SrCaSn4O10 (P1)

This crystal was built from CaGe2O5 (P-1) by replacing 50% of the Ca by Sr in an ordered pattern, then replacing Ge by Sn.

VASP relaxed the cell in r2SCAN, with PBE PAW potentials (O, Ca_sv, Sr_sv, Sn_d), a 520 eV cutoff, Gaussian smearing of 0.02 eV. A copy was also relaxed with the hybrid HSE06 (VASP) and PBEsol (VASP).

Computing times, on virtual CPUs of a shared Intel Xeon server
Method | k-points | One run
r2SCAN (VASP) | 5×5×4 | not given
r2SCAN (GPAW) | 5×5×4 | 15 min on 8 CPUs
PBEsol (VASP) | 5×5×4 | not given
HSE06 (VASP) | 3×3×2 | not given
One run is the wall time to compute the 16-atom cell from scratch, at fixed geometry with those k-points, plus any analysis of its bands, orbitals and charges, which differs between methods. Semilocal runs correct the energies, forces and stresses of HSE06 (VASP) for a coarse k-mesh, and a single run's time leaves them out.

The cell's proportions changed by 26% as it relaxed. The HSE06 k-mesh is coarse, which can put its gap about 0.1 eV off.

The crystal is triclinic (P1). Its primitive cell in extended XYZ format, in Å:
16
Lattice="5.4103 -0.401 0.2719 -1.9899 5.8454 -0.1688 -0.9498 -2.456 7.0134" pbc="T T T"
O 0.729 -0.516 1.906
O 1.727 3.57 5.208
O -1.86 1.776 6.074
O 4.258 1.093 0.969
O 0.39 0.463 4.443
O 2.246 2.586 2.626
O -0.793 3.59 3.966
O 3.273 -0.484 3.29
O 1.67 1.127 0.091
O 0.805 1.815 6.985
Sr 0.173 3.271 1.524
Ca 2.235 -0.363 5.605
Sn 2.47 2.964 7.086
Sn -0.473 -1.191 3.529
Sn -0.088 2.219 5.217
Sn 2.529 0.759 1.92

At 0 K, the machine-learned potential MACE-MPA-0 finds no imaginary vibration in a supercell of 64 atoms.

Band gap (eV): r2SCAN gives 2.31, HSE06 gives 3.38, PBEsol gives 1.68
Formation energy (eV/atom): r2SCAN gives −2.199, HSE06 gives −2.026, PBEsol gives −2.069
Volume per atom (Å³): r2SCAN gives 13.55, HSE06 gives 13.48, PBEsol gives 13.53
Harmonic-mean electron mass (m_e): r2SCAN gives 0.318, PBEsol gives 0.302

In r2SCAN the gap is indirect; the valence edge is mainly O p; the conduction edge is mainly Sn s and O s.